Relaxed structures: Pb4SSe2Te

In Pb4SSe2Te, one Se atom in 8 was replaced by P or As. All runs used one cell of 32 atoms, in which the atoms and the lattice relaxed.

P substituting for Se in Pb4SSe2Te (Cmmm), 1 in 8, relaxed in r2SCAN:
{"group": "C2/m", "cell": {"a": 17.567, "b": 8.705, "c": 15.163, "beta": 125.18}, "sites": [["P", "2c", 0, 0, 0.5], ["Pb", "4i", 0.1106, 0, 0.7355], ["Pb", "4i", 0.117, 0.5, 0.2534], ["Pb", "4i", 0.1175, 0.5, 0.7509], ["Pb", "4i", 0.1176, 0, 0.2524], ["Pb", "8j", 0.117, 0.2386, 0.4934], ["Pb", "8j", 0.121, 0.2499, 0.9905], ["S", "8j", 0, 0.2498, 0.7494], ["Se", "2a", 0, 0, 0], ["Se", "2b", 0, 0.5, 0], ["Se", "2d", 0, 0.5, 0.5], ["Se", "4i", 0.2488, 0.5, 0.9983], ["Se", "4i", 0.2488, 0, 0.4995], ["Te", "8j", 0.2491, 0.2501, 0.249]]}

P substituting for Se in Pb4SSe2Te (Cmmm), 1 in 8, relaxed in PBEsol:
{"group": "C2/m", "cell": {"a": 17.352, "b": 8.589, "c": 14.968, "beta": 125.19}, "sites": [["P", "2c", 0, 0, 0.5], ["Pb", "4i", 0.1108, 0, 0.7365], ["Pb", "4i", 0.1166, 0.5, 0.253], ["Pb", "4i", 0.1172, 0.5, 0.7509], ["Pb", "4i", 0.1173, 0, 0.2524], ["Pb", "8j", 0.1171, 0.2389, 0.493], ["Pb", "8j", 0.1209, 0.2499, 0.9903], ["S", "8j", 0.0003, 0.25, 0.7499], ["Se", "2a", 0, 0, 0], ["Se", "2b", 0, 0.5, 0], ["Se", "2d", 0, 0.5, 0.5], ["Se", "4i", 0.2498, 0.5, 0], ["Se", "4i", 0.2499, 0.5, 0.5004], ["Te", "8j", 0.2489, 0.25, 0.2489]]}

As substituting for Se in Pb4SSe2Te (Cmmm), 1 in 8, relaxed in r2SCAN:
{"group": "C2/m", "cell": {"a": 17.584, "b": 8.72, "c": 15.191, "beta": 125.16}, "sites": [["As", "2c", 0, 0, 0.5], ["Pb", "4i", 0.1128, 0, 0.7408], ["Pb", "4i", 0.1168, 0.5, 0.2522], ["Pb", "4i", 0.1171, 0, 0.2513], ["Pb", "4i", 0.1172, 0.5, 0.7507], ["Pb", "8j", 0.1186, 0.2427, 0.493], ["Pb", "8j", 0.1211, 0.25, 0.991], ["S", "8j", 0, 0.2503, 0.2501], ["Se", "2a", 0, 0, 0], ["Se", "2b", 0, 0.5, 0], ["Se", "2d", 0, 0.5, 0.5], ["Se", "4i", 0.2483, 0.5, 0.9975], ["Se", "4i", 0.249, 0, 0.4996], ["Te", "8j", 0.2492, 0.25, 0.2492]]}

As substituting for Se in Pb4SSe2Te (Cmmm), 1 in 8, relaxed in PBEsol:
{"group": "C2/m", "cell": {"a": 17.376, "b": 8.602, "c": 14.997, "beta": 125.19}, "sites": [["As", "2a", 0, 0, 0], ["Pb", "4i", 0.1131, 0, 0.242], ["Pb", "4i", 0.1166, 0.5, 0.752], ["Pb", "4i", 0.1169, 0.5, 0.2507], ["Pb", "4i", 0.1169, 0, 0.7514], ["Pb", "8j", 0.1185, 0.2433, 0.9923], ["Pb", "8j", 0.1209, 0.25, 0.4908], ["S", "8j", 0.0002, 0.2506, 0.2504], ["Se", "2b", 0, 0.5, 0], ["Se", "2c", 0, 0, 0.5], ["Se", "2d", 0, 0.5, 0.5], ["Se", "4i", 0.2491, 0.5, 0.4988], ["Se", "4i", 0.2497, 0, 0.9996], ["Te", "8j", 0.2493, 0.2498, 0.7493]]}
